Relaxed structures: ZnAl2GeN4

In ZnAl2GeN4, every Al atom was replaced by Sc, Ga or In. Each began in the structure of ZnAl2GeN4, and the atoms and the lattice relaxed within its symmetry.

ZnAl2GeN4 (Pm), relaxed in optB86b-vdW (VASP):
{"group": "Pm", "cell": {"a": 5.141, "b": 3.143, "c": 5.527, "beta": 90.01}, "sites": [["Al", "1a", 0.4937, 0, 0.3274], ["Al", "1b", 0.5037, 0.5, 0.8384], ["Ge", "1b", 0.9974, 0.5, 0.5087], ["N", "1a", 0.403, 0, 0.0019], ["N", "1a", 0.8691, 0, 0.3454], ["N", "1b", 0.3734, 0.5, 0.4998], ["N", "1b", 0.867, 0.5, 0.8165], ["Zn", "1a", 0.0096, 0, 0.9952]]}

ZnSc2GeN4 (Pm), relaxed in PBEsol (our DFT code):
{"group": "Pm", "cell": {"a": 5.196, "b": 3.329, "c": 5.927, "beta": 90.16}, "sites": [["Ge", "1b", 0.0007, 0.5, 0.5117], ["N", "1a", 0.389, 0, 0.0051], ["N", "1a", 0.8986, 0, 0.3539], ["N", "1b", 0.3587, 0.5, 0.5], ["N", "1b", 0.8942, 0.5, 0.8096], ["Sc", "1a", 0.484, 0, 0.3296], ["Sc", "1b", 0.4909, 0.5, 0.8349], ["Zn", "1a", 0.0007, 0, 0.9887]]}

ZnSc2GeN4 (Pm), relaxed in optB86b-vdW (VASP):
{"group": "Pm", "cell": {"a": 5.249, "b": 3.359, "c": 5.968, "beta": 90.15}, "sites": [["Ge", "1b", 0.0003, 0.5, 0.5114], ["N", "1a", 0.3899, 0, 0.005], ["N", "1a", 0.8967, 0, 0.3516], ["N", "1b", 0.3604, 0.5, 0.5], ["N", "1b", 0.8925, 0.5, 0.8114], ["Sc", "1a", 0.4845, 0, 0.3295], ["Sc", "1b", 0.4912, 0.5, 0.8353], ["Zn", "1a", 0.0014, 0, 0.9891]]}

ZnSc2GeN4 (Pm), relaxed in LDA (CP2K):
{"group": "Pm", "cell": {"a": 5.148, "b": 3.298, "c": 5.872, "beta": 90.15}, "sites": [["Ge", "1b", 0.0019, 0.5, 0.512], ["N", "1a", 0.3882, 0, 0.0049], ["N", "1a", 0.8999, 0, 0.3548], ["N", "1b", 0.3575, 0.5, 0.4997], ["N", "1b", 0.8952, 0.5, 0.8079], ["Sc", "1a", 0.4845, 0, 0.3294], ["Sc", "1b", 0.491, 0.5, 0.8345], ["Zn", "1a", 0.9987, 0, 0.9901]]}

ZnGa2GeN4 (Pm), relaxed in r2SCAN (our DFT code):
{"group": "Pm", "cell": {"a": 5.183, "b": 3.158, "c": 5.57, "beta": 90.01}, "sites": [["Ga", "1a", 0.4947, 0, 0.6711], ["Ga", "1b", 0.5064, 0.5, 0.1632], ["Ge", "1b", 0.9973, 0.5, 0.4912], ["N", "1a", 0.3944, 0, 0.9981], ["N", "1a", 0.8781, 0, 0.6513], ["N", "1b", 0.3626, 0.5, 0.4994], ["N", "1b", 0.8758, 0.5, 0.1871], ["Zn", "1a", 0.0075, 0, 0.0053]]}

ZnGa2GeN4 (Pm), relaxed in PBEsol (our DFT code):
{"group": "Pm", "cell": {"a": 5.186, "b": 3.159, "c": 5.56, "beta": 90.01}, "sites": [["Ga", "1a", 0.495, 0, 0.6712], ["Ga", "1b", 0.5063, 0.5, 0.1631], ["Ge", "1b", 0.9974, 0.5, 0.4912], ["N", "1a", 0.3929, 0, 0.9984], ["N", "1a", 0.8781, 0, 0.653], ["N", "1b", 0.3633, 0.5, 0.4993], ["N", "1b", 0.8761, 0.5, 0.1852], ["Zn", "1a", 0.0078, 0, 0.0053]]}

ZnGa2GeN4 (Pm), relaxed in optB86b-vdW (VASP):
{"group": "Pm", "cell": {"a": 5.233, "b": 3.186, "c": 5.6, "beta": 90.04}, "sites": [["Ga", "1a", 0.4949, 0, 0.6718], ["Ga", "1b", 0.5064, 0.5, 0.1625], ["Ge", "1b", 0.9972, 0.5, 0.4912], ["N", "1a", 0.3932, 0, 0.9987], ["N", "1a", 0.8763, 0, 0.6546], ["N", "1b", 0.3657, 0.5, 0.4993], ["N", "1b", 0.8747, 0.5, 0.1831], ["Zn", "1a", 0.0084, 0, 0.0054]]}

ZnGa2GeN4 (Pm), relaxed in LDA (CP2K):
{"group": "Pm", "cell": {"a": 5.153, "b": 3.133, "c": 5.519, "beta": 90.02}, "sites": [["Ga", "1a", 0.4954, 0, 0.6709], ["Ga", "1b", 0.5066, 0.5, 0.1638], ["Ge", "1b", 0.9976, 0.5, 0.4907], ["N", "1a", 0.3923, 0, 0.9984], ["N", "1a", 0.8794, 0, 0.6513], ["N", "1b", 0.3607, 0.5, 0.4994], ["N", "1b", 0.8771, 0.5, 0.1873], ["Zn", "1a", 0.0078, 0, 0.0049]]}

ZnIn2GeN4 (Pm), relaxed in r2SCAN (our DFT code):
{"group": "Pm", "cell": {"a": 5.483, "b": 3.333, "c": 5.943, "beta": 90.22}, "sites": [["Ge", "1b", 0.001, 0.5, 0.5122], ["In", "1a", 0.4956, 0, 0.3318], ["In", "1b", 0.5066, 0.5, 0.8334], ["N", "1a", 0.3706, 0, 0.0032], ["N", "1a", 0.8967, 0, 0.3562], ["N", "1b", 0.3402, 0.5, 0.5036], ["N", "1b", 0.8966, 0.5, 0.8082], ["Zn", "1a", 0.0095, 0, 0.9846]]}

ZnIn2GeN4 (Pm), relaxed in PBEsol (our DFT code):
{"group": "Pm", "cell": {"a": 5.484, "b": 3.329, "c": 5.91, "beta": 90.16}, "sites": [["Ge", "1b", 0.001, 0.5, 0.5116], ["In", "1a", 0.4969, 0, 0.3316], ["In", "1b", 0.5071, 0.5, 0.8337], ["N", "1a", 0.3686, 0, 0.0027], ["N", "1a", 0.8971, 0, 0.3531], ["N", "1b", 0.3412, 0.5, 0.5032], ["N", "1b", 0.8965, 0.5, 0.8105], ["Zn", "1a", 0.0085, 0, 0.9868]]}

ZnIn2GeN4 (Pm), relaxed in optB86b-vdW (VASP):
{"group": "Pm", "cell": {"a": 5.533, "b": 3.361, "c": 5.956, "beta": 90.13}, "sites": [["Ge", "1b", 0.0008, 0.5, 0.5114], ["In", "1a", 0.4965, 0, 0.3311], ["In", "1b", 0.5069, 0.5, 0.8344], ["N", "1a", 0.3688, 0, 0.0023], ["N", "1a", 0.896, 0, 0.3512], ["N", "1b", 0.3434, 0.5, 0.5033], ["N", "1b", 0.8956, 0.5, 0.8124], ["Zn", "1a", 0.0086, 0, 0.9872]]}

ZnIn2GeN4 (Pm), relaxed in LDA (CP2K):
{"group": "Pm", "cell": {"a": 5.456, "b": 3.302, "c": 5.859, "beta": 90.12}, "sites": [["Ge", "1b", 0.0019, 0.5, 0.5121], ["In", "1a", 0.4982, 0, 0.3316], ["In", "1b", 0.5081, 0.5, 0.8329], ["N", "1a", 0.3669, 0, 0.0024], ["N", "1a", 0.8979, 0, 0.3545], ["N", "1b", 0.3385, 0.5, 0.5028], ["N", "1b", 0.8974, 0.5, 0.8091], ["Zn", "1a", 0.0078, 0, 0.988]]}

ZnGa2GeN4 (Pm), held on the lattice of ZnAl2GeN4, relaxed in r2SCAN (our DFT code):
{"group": "Pm", "cell": {"a": 5.092, "b": 3.118, "c": 5.498, "beta": 90.03}, "sites": [["Ga", "1a", 0.4953, 0, 0.3287], ["Ga", "1b", 0.505, 0.5, 0.8364], ["Ge", "1b", 0.9976, 0.5, 0.5083], ["N", "1a", 0.3935, 0, 0.0019], ["N", "1a", 0.8789, 0, 0.3478], ["N", "1b", 0.3642, 0.5, 0.5004], ["N", "1b", 0.8763, 0.5, 0.8136], ["Zn", "1a", 0.0061, 0, 0.9961]]}

ZnGa2GeN4 (Pm), held on the lattice of ZnAl2GeN4, relaxed in PBEsol (our DFT code):
{"group": "Pm", "cell": {"a": 5.095, "b": 3.121, "c": 5.497, "beta": 90.04}, "sites": [["Ga", "1a", 0.4954, 0, 0.3286], ["Ga", "1b", 0.5049, 0.5, 0.8365], ["Ge", "1b", 0.9975, 0.5, 0.5083], ["N", "1a", 0.3922, 0, 0.0016], ["N", "1a", 0.8789, 0, 0.3463], ["N", "1b", 0.3649, 0.5, 0.5006], ["N", "1b", 0.8766, 0.5, 0.8153], ["Zn", "1a", 0.0063, 0, 0.996]]}

ZnGa2GeN4 (Pm), held on the lattice of ZnAl2GeN4, relaxed in optB86b-vdW (VASP):
{"group": "Pm", "cell": {"a": 5.141, "b": 3.143, "c": 5.527, "beta": 90.01}, "sites": [["Ga", "1a", 0.4955, 0, 0.328], ["Ga", "1b", 0.5051, 0.5, 0.8371], ["Ge", "1b", 0.9975, 0.5, 0.5084], ["N", "1a", 0.3924, 0, 0.0013], ["N", "1a", 0.8769, 0, 0.3445], ["N", "1b", 0.3672, 0.5, 0.5005], ["N", "1b", 0.875, 0.5, 0.8176], ["Zn", "1a", 0.0072, 0, 0.9959]]}

ZnGa2GeN4 (Pm), held on the lattice of ZnAl2GeN4, relaxed in LDA (CP2K):
{"group": "Pm", "cell": {"a": 5.051, "b": 3.087, "c": 5.441, "beta": 90.02}, "sites": [["Ga", "1a", 0.4961, 0, 0.329], ["Ga", "1b", 0.5053, 0.5, 0.8357], ["Ge", "1b", 0.9979, 0.5, 0.5087], ["N", "1a", 0.3914, 0, 0.0016], ["N", "1a", 0.8803, 0, 0.3481], ["N", "1b", 0.3621, 0.5, 0.5005], ["N", "1b", 0.8776, 0.5, 0.8132], ["Zn", "1a", 0.0061, 0, 0.9966]]}
